Relaxed structures: HInO2

Films of HInO2 with (100) faces were cut to different thicknesses. Each has the bulk's composition, and bare surfaces. The in-plane lattice was held at the bulk's, and all atoms relaxed.

The (100) surface of HInO2 (Pmn21), 4.9 Å film, relaxed in LDA (Quantum ESPRESSO) (doubtful):
12
Lattice="4.4845 0 0 0 5.223 0 0 0 16.2519" pbc="T T F"
H 1.005 2.739 6.406
O 2.061 1.781 6.476
O 0.212 3.48 6.492
In 1.16 0.026 6.614
O 4.322 0.734 8.126
In 3.293 2.559 8.126
O 2.45 4.464 8.126
H 3.404 5.2 8.126
In 1.16 0.026 9.638
O 2.061 1.781 9.776
H 1.005 2.739 9.846
O 0.212 3.48 9.76

The (100) surface of HInO2 (Pmn21), 6.5 Å film, relaxed in LDA (Quantum ESPRESSO) (doubtful):
16
Lattice="4.4845 0 0 0 5.223 0 0 0 17.8778" pbc="T T F"
H 1.032 2.722 6.328
O 2.017 1.782 6.414
O 0.228 3.49 6.427
In 1.146 0.031 6.836
In 3.339 2.602 7.85
H 3.396 0.01 8.314
O 4.318 0.745 8.287
O 2.421 4.474 8.277
O 2.064 1.862 9.601
H 1.089 2.621 9.564
O 0.166 3.356 9.591
In 1.146 5.214 10.028
In 3.338 2.643 11.042
H 3.452 0.111 11.55
O 4.257 0.879 11.451
O 2.467 4.394 11.463

The (100) surface of HInO2 (Pmn21), 8.1 Å film, relaxed in LDA (Quantum ESPRESSO) (doubtful):
20
Lattice="4.4845 0 0 0 5.223 0 0 0 19.5038" pbc="T T F"
H 1.023 2.731 6.392
O 2.051 1.799 6.459
O 0.216 3.479 6.483
In 1.158 0.034 6.67
In 3.323 2.588 8.031
O 4.343 0.723 8.17
O 2.421 4.499 8.169
H 3.396 5.219 8.188
In 1.152 0.023 9.752
O 2.149 1.908 9.752
H 1.011 2.685 9.752
O 0.111 3.326 9.752
O 4.343 0.723 11.334
O 2.421 4.499 11.335
H 3.396 5.219 11.316
In 3.323 2.588 11.473
In 1.158 0.034 12.834
O 2.051 1.799 13.045
O 0.216 3.479 13.021
H 1.023 2.731 13.112

The (100) surface of HInO2 (Pmn21), 9.8 Å film, relaxed in LDA (Quantum ESPRESSO) (doubtful):
24
Lattice="4.4845 0 0 0 5.223 0 0 0 21.1297" pbc="T T F"
O 2.028 1.792 6.434
H 1.012 2.731 6.358
O 0.209 3.485 6.456
In 1.147 0.033 6.76
In 3.32 2.597 7.938
O 4.333 0.729 8.248
O 2.41 4.496 8.238
H 3.403 0.012 8.268
H 1.034 2.665 9.645
O 2.117 1.907 9.664
O 0.12 3.326 9.656
In 1.152 0.012 9.894
In 3.333 2.623 11.236
H 3.451 0.054 11.485
O 4.365 0.715 11.473
O 2.368 4.519 11.466
O 2.075 1.885 12.892
H 1.082 2.623 12.861
O 0.152 3.34 12.882
In 1.164 5.208 13.192
In 3.337 2.645 14.37
O 4.275 0.874 14.674
O 2.456 4.403 14.696
H 3.472 0.12 14.772
